Computed properties of KTiZrSnO6 (Cm)

This crystal was derived from NaLaHf2O6 (Amm2; itself made from BaTiO3 by substitution) by replacing Na by K, then replacing La by Ti, then replacing Hf by Sn, then replacing 50% of the Sn by Zr in an ordered pattern.

Method
Structure relaxed by PBEsol in the program VASP. Relaxed separately: the machine-learned potential MACE-MPA-0.

Computing times, on virtual CPUs of a shared server
Method | k-points | One run
PBEsol (VASP) | 4×6×6 | 3.2 min on 2 CPUs
r2SCAN (VASP) | 4×6×6 | 6.8 min on 2 CPUs
MACE-MPA-0 | n/a | under 1 s on 1 CPU
One run is the wall time to compute the 10-atom cell from scratch, at fixed geometry with those k-points, plus any analysis of its bands, orbitals and charges, which differs between methods.

A machine-learned potential finds that this structure, once disturbed, distorts and gains at least 115 meV per atom. The density of states is a broadened average over interpolated bands, and can be 20% or more from the value at the Fermi level itself. The orbitals' densities at the program's own Fermi level add up to more than the PBEsol density of states. Two such values in three are over 10% too low, and some by half. A review of the runs doubts the density of states, as the average over energy may be far from the value at the Fermi level itself, and can even change the other way.

Structure
data_KTiZrSnO6
_symmetry_space_group_name_H-M 'Cm'
_symmetry_Int_Tables_number 8
_cell_length_a 9.298
_cell_length_b 5.762
_cell_length_c 7.416
_cell_angle_alpha 90
_cell_angle_beta 93.97
_cell_angle_gamma 90
loop_
_atom_site_label
_atom_site_fract_x
_atom_site_fract_y
_atom_site_fract_z
O1 0.3398 0.2768 0.3137
O2 0.4969 0 0.0205
O3 0.3523 0.2737 0.6805
O4 0.6035 0 0.4805
K1 0.8233 0 0.9941
Ti1 0.8038 0 0.5014
Zr1 0.4495 0 0.2747
Sn1 0.4791 0 0.7403

Properties
Formation energy (eV/atom): PBEsol gives −2.388, MACE-MPA-0 gives −2.521
Volume per atom (Å³): PBEsol gives 19.82, MACE-MPA-0 gives 20.98
Bulk modulus (GPa): MACE-MPA-0 gives 45
Density of states within 0.4 eV of E_F (states/eV per atom): PBEsol gives 0.25

It has no band gap in PBEsol. Local-orbital PBE in the program CP2K has no result, as its relaxation didn't settle in 14 steps.

Stability
At 0 K, MACE-MPA-0 finds it unstable, with imaginary vibration in a supercell of 80 atoms (down to 64i cm⁻¹).